Relaxed structures: GaB3N4

Hydrostatic pressure was applied to GaB3N4. The atoms and the lattice relaxed at each pressure.

GaB3N4 (Imm2), unstable to distortion according to a learned potential, relaxed in r2SCAN+D4 (VASP):
{"group": "Imm2", "cell": {"a": 2.645, "b": 13.331, "c": 4.741}, "sites": [["B", "2b", 0, 0.5, 0.9839], ["B", "4d", 0, 0.2504, 0.0151], ["Ga", "2a", 0, 0, 0.9752], ["N", "2a", 0, 0, 0.6128], ["N", "2b", 0, 0.5, 0.699], ["N", "4d", 0, 0.2509, 0.3494]]}

GaB3N4 (Imm2), at 2 GPa, relaxed in r2SCAN+D3(BJ) (VASP):
{"group": "Imm2", "cell": {"a": 2.638, "b": 12.698, "c": 4.733}, "sites": [["B", "2b", 0, 0.5, 0.0186], ["B", "4d", 0, 0.2505, 0.9821], ["Ga", "2a", 0, 0, 0.0278], ["N", "2a", 0, 0, 0.39], ["N", "2b", 0, 0.5, 0.3034], ["N", "4d", 0, 0.2512, 0.6481]]}

GaB3N4 (Imm2), at 2 GPa, relaxed in rev-vdW-DF2 (VASP):
{"group": "Imm2", "cell": {"a": 2.65, "b": 12.635, "c": 4.752}, "sites": [["B", "2b", 0, 0.5, 0.0158], ["B", "4d", 0, 0.2506, 0.9846], ["Ga", "2a", 0, 0, 0.0254], ["N", "2a", 0, 0, 0.3879], ["N", "2b", 0, 0.5, 0.3007], ["N", "4d", 0, 0.2511, 0.6506]]}

GaB3N4 (Imm2), at 2 GPa, relaxed in r2SCAN+D4 (VASP):
{"group": "Imm2", "cell": {"a": 2.639, "b": 12.717, "c": 4.733}, "sites": [["B", "2b", 0, 0.5, 0.9834], ["B", "4d", 0, 0.2505, 0.0158], ["Ga", "2a", 0, 0, 0.9744], ["N", "2a", 0, 0, 0.6121], ["N", "2b", 0, 0.5, 0.6986], ["N", "4d", 0, 0.2512, 0.3499]]}

GaB3N4 (Imm2), at 4 GPa, relaxed in r2SCAN+D3(BJ) (VASP):
{"group": "Imm2", "cell": {"a": 2.632, "b": 12.298, "c": 4.725}, "sites": [["B", "2b", 0, 0.5, 0.9818], ["B", "4d", 0, 0.2506, 0.0177], ["Ga", "2a", 0, 0, 0.9724], ["N", "2a", 0, 0, 0.6103], ["N", "2b", 0, 0.5, 0.6972], ["N", "4d", 0, 0.2515, 0.3515]]}

GaB3N4 (Imm2), at 4 GPa, relaxed in rev-vdW-DF2 (VASP):
{"group": "Imm2", "cell": {"a": 2.644, "b": 12.22, "c": 4.744}, "sites": [["B", "2b", 0, 0.5, 0.9847], ["B", "4d", 0, 0.2507, 0.0152], ["Ga", "2a", 0, 0, 0.9747], ["N", "2a", 0, 0, 0.6123], ["N", "2b", 0, 0.5, 0.6998], ["N", "4d", 0, 0.2513, 0.349]]}

GaB3N4 (Imm2), at 4 GPa, relaxed in r2SCAN+D4 (VASP):
{"group": "Imm2", "cell": {"a": 2.633, "b": 12.335, "c": 4.725}, "sites": [["B", "2b", 0, 0.5, 0.9837], ["B", "4d", 0, 0.2507, 0.0157], ["Ga", "2a", 0, 0, 0.9744], ["N", "2a", 0, 0, 0.6122], ["N", "2b", 0, 0.5, 0.699], ["N", "4d", 0, 0.2514, 0.3497]]}

GaB3N4 (Imm2), at 6 GPa, relaxed in r2SCAN+D3(BJ) (VASP):
{"group": "Imm2", "cell": {"a": 2.627, "b": 11.995, "c": 4.718}, "sites": [["B", "2b", 0, 0.5, 0.018], ["B", "4d", 0, 0.2508, 0.9824], ["Ga", "2a", 0, 0, 0.0277], ["N", "2a", 0, 0, 0.3897], ["N", "2b", 0, 0.5, 0.3026], ["N", "4d", 0, 0.2517, 0.6487]]}

GaB3N4 (Imm2), at 6 GPa, relaxed in rev-vdW-DF2 (VASP):
{"group": "Imm2", "cell": {"a": 2.639, "b": 11.91, "c": 4.737}, "sites": [["B", "2b", 0, 0.5, 0.015], ["B", "4d", 0, 0.2508, 0.9849], ["Ga", "2a", 0, 0, 0.0252], ["N", "2a", 0, 0, 0.3875], ["N", "2b", 0, 0.5, 0.2998], ["N", "4d", 0, 0.2515, 0.6513]]}

GaB3N4 (Imm2), at 6 GPa, relaxed in r2SCAN+D4 (VASP):
{"group": "Imm2", "cell": {"a": 2.628, "b": 12.031, "c": 4.718}, "sites": [["B", "2b", 0, 0.5, 0.0168], ["B", "4d", 0, 0.2508, 0.9836], ["Ga", "2a", 0, 0, 0.0264], ["N", "2a", 0, 0, 0.3885], ["N", "2b", 0, 0.5, 0.3015], ["N", "4d", 0, 0.2516, 0.6498]]}

GaB3N4 (Imm2), at 8 GPa, relaxed in r2SCAN+D3(BJ) (VASP):
{"group": "Imm2", "cell": {"a": 2.622, "b": 11.752, "c": 4.712}, "sites": [["B", "2b", 0, 0.5, 0.0177], ["B", "4d", 0, 0.2509, 0.9824], ["Ga", "2a", 0, 0, 0.0277], ["N", "2a", 0, 0, 0.3896], ["N", "2b", 0, 0.5, 0.3022], ["N", "4d", 0, 0.2519, 0.6489]]}

GaB3N4 (Imm2), at 8 GPa, relaxed in rev-vdW-DF2 (VASP):
{"group": "Imm2", "cell": {"a": 2.633, "b": 11.659, "c": 4.731}, "sites": [["B", "2b", 0, 0.5, 0.0148], ["B", "4d", 0, 0.251, 0.9849], ["Ga", "2a", 0, 0, 0.0253], ["N", "2a", 0, 0, 0.3875], ["N", "2b", 0, 0.5, 0.2996], ["N", "4d", 0, 0.2517, 0.6514]]}

GaB3N4 (Imm2), at 8 GPa, relaxed in r2SCAN+D4 (VASP):
{"group": "Imm2", "cell": {"a": 2.622, "b": 11.775, "c": 4.712}, "sites": [["B", "2b", 0, 0.5, 0.0173], ["B", "4d", 0, 0.2509, 0.983], ["Ga", "2a", 0, 0, 0.0271], ["N", "2a", 0, 0, 0.3891], ["N", "2b", 0, 0.5, 0.3019], ["N", "4d", 0, 0.2519, 0.6494]]}
